Relaxed structures: Nb5Si3

In Nb5Si3, one Nb atom in 20 (11-fold site) was replaced by Ti or Ta. All runs used one cell of 32 atoms, in which the atoms and the lattice relaxed.

Nb5Si3 (Fmmm), relaxed in r2SCAN:
{"group": "Fmmm", "cell": {"a": 9.313, "b": 9.314, "c": 11.882}, "sites": [["Nb", "8e", 0.25, 0.25, 0], ["Nb", "16m", 0, 0.1665, 0.1487], ["Nb", "16n", 0.1664, 0, 0.3512], ["Si", "8f", 0.25, 0.25, 0.25], ["Si", "8g", 0.1286, 0, 0], ["Si", "8h", 0, 0.1286, 0.5]]}

Ti substituting for Nb (11-fold site) in Nb5Si3 (Fmmm), 1 in 20, relaxed in r2SCAN:
32
Lattice="-3.2898 3.2926 -5.9395 3.2926 -3.2898 -5.9395 -6.5777 -6.5777 0.0031" pbc="T T T"
Nb -4.375 -5.484 -10.109
Nb -2.192 -1.094 -10.113
Si -3.303 -3.28 -8.919
Si 0.004 0.001 -8.91
Nb -4.381 -7.672 -7.697
Nb -2.188 -5.479 -7.71
Nb -5.478 -4.387 -7.705
Nb -1.094 -2.198 -7.708
Nb -4.382 -1.091 -7.711
Nb -2.19 1.101 -7.708
Si -2.433 -7.408 -5.92
Nb -6.571 -6.575 -5.94
Si -4.117 -5.724 -5.92
Si -7.422 -4.131 -5.94
Si -0.858 -4.149 -5.92
Nb -3.286 -3.286 -5.939
Si -5.729 -2.438 -5.947
Si 0.843 -2.448 -5.94
Si -2.443 -0.843 -5.943
Si -4.134 0.849 -5.943
Nb -4.386 -7.677 -4.171
Ti -2.196 -5.487 -4.155
Nb -5.485 -4.377 -4.17
Nb -1.096 -2.194 -4.173
Nb -4.384 -1.093 -4.17
Nb -2.191 1.1 -4.175
Si -3.281 -3.305 -2.979
Si -0.001 0.003 -2.971
Nb -4.389 -5.48 -1.766
Nb -2.2 -1.096 -1.768
Nb -6.576 -6.572 0
Nb -3.287 -3.288 0.001

Ti substituting for Nb (11-fold site) in Nb5Si3 (Fmmm), 1 in 20, relaxed in PBEsol:
32
Lattice="-3.2713 3.2742 -5.9019 3.2742 -3.2713 -5.9019 -6.5398 -6.5398 0.0032" pbc="T T T"
Nb -4.347 -5.456 -10.04
Nb -2.182 -1.085 -10.043
Si -3.284 -3.261 -8.863
Si 0.004 0 -8.854
Nb -4.352 -7.625 -7.652
Nb -2.177 -5.45 -7.666
Nb -5.449 -4.36 -7.661
Nb -1.085 -2.189 -7.664
Nb -4.354 -1.081 -7.668
Nb -2.181 1.092 -7.665
Si -2.414 -7.37 -5.881
Nb -6.533 -6.537 -5.902
Si -4.097 -5.686 -5.881
Si -7.384 -4.111 -5.902
Si -0.858 -4.13 -5.881
Nb -3.268 -3.266 -5.901
Si -5.692 -2.419 -5.909
Si 0.843 -2.43 -5.902
Si -2.424 -0.842 -5.905
Si -4.115 0.849 -5.905
Nb -4.357 -7.63 -4.139
Ti -2.185 -5.457 -4.126
Nb -5.457 -4.349 -4.138
Nb -1.086 -2.184 -4.141
Nb -4.356 -1.083 -4.138
Nb -2.182 1.091 -4.143
Si -3.263 -3.285 -2.962
Si -0.001 0.003 -2.952
Nb -4.361 -5.451 -1.759
Nb -2.191 -1.087 -1.762
Nb -6.538 -6.534 0
Nb -3.267 -3.269 0

Ta substituting for Nb (11-fold site) in Nb5Si3 (Fmmm), 1 in 20, relaxed in r2SCAN:
32
Lattice="-3.2913 3.2899 -5.9412 3.2899 -3.2913 -5.9412 -6.5829 -6.5829 -0.0015" pbc="T T T"
Nb -4.388 -5.487 -10.116
Nb -2.201 -1.097 -10.114
Si -3.295 -3.29 -8.915
Si -0.002 -0.001 -8.912
Nb -4.389 -7.68 -7.707
Nb -2.197 -5.488 -7.712
Nb -5.488 -4.383 -7.715
Nb -1.098 -2.198 -7.709
Nb -4.388 -1.097 -7.708
Nb -2.195 1.096 -7.708
Si -2.444 -7.429 -5.944
Nb -6.582 -6.583 -5.943
Nb -0.003 -6.582 -5.94
Si -4.138 -5.735 -5.944
Si -7.429 -4.138 -5.943
Si -0.851 -4.142 -5.941
Nb -3.292 -3.293 -5.94
Si -5.736 -2.445 -5.942
Si 0.844 -2.446 -5.941
Si -2.444 -0.847 -5.94
Si -4.138 0.846 -5.94
Nb -4.386 -7.677 -4.176
Ta -2.202 -5.493 -4.164
Nb -5.486 -4.388 -4.175
Nb -1.096 -2.2 -4.173
Nb -4.388 -1.097 -4.175
Nb -2.195 1.095 -4.174
Si -3.289 -3.294 -2.974
Si 0 -0.001 -2.971
Nb -4.382 -5.487 -1.774
Nb -2.197 -1.097 -1.768
Nb -6.583 -6.581 -0.002

Ta substituting for Nb (11-fold site) in Nb5Si3 (Fmmm), 1 in 20, relaxed in PBEsol:
32
Lattice="-3.2732 3.2713 -5.9057 3.2713 -3.2732 -5.9057 -6.5456 -6.5456 -0.0021" pbc="T T T"
Nb -4.361 -5.459 -10.051
Nb -2.191 -1.089 -10.049
Si -3.275 -3.272 -8.861
Si -0.002 -0.001 -8.859
Nb -4.362 -7.634 -7.667
Nb -2.187 -5.46 -7.672
Nb -5.459 -4.356 -7.675
Nb -1.089 -2.188 -7.668
Nb -4.361 -1.088 -7.667
Nb -2.185 1.087 -7.667
Si -2.426 -7.393 -5.91
Nb -6.545 -6.546 -5.908
Nb -0.003 -6.546 -5.905
Si -4.12 -5.698 -5.91
Si -7.392 -4.12 -5.908
Si -0.85 -4.123 -5.906
Nb -3.273 -3.275 -5.905
Si -5.699 -2.427 -5.907
Si 0.844 -2.428 -5.906
Si -2.426 -0.847 -5.905
Si -4.12 0.846 -5.905
Nb -4.359 -7.632 -4.147
Ta -2.193 -5.465 -4.133
Nb -5.458 -4.36 -4.145
Nb -1.088 -2.19 -4.143
Nb -4.36 -1.088 -4.145
Nb -2.186 1.087 -4.144
Si -3.271 -3.274 -2.955
Si 0 -0.001 -2.953
Nb -4.355 -5.459 -1.769
Nb -2.187 -1.088 -1.763
Nb -6.545 -6.544 -0.002
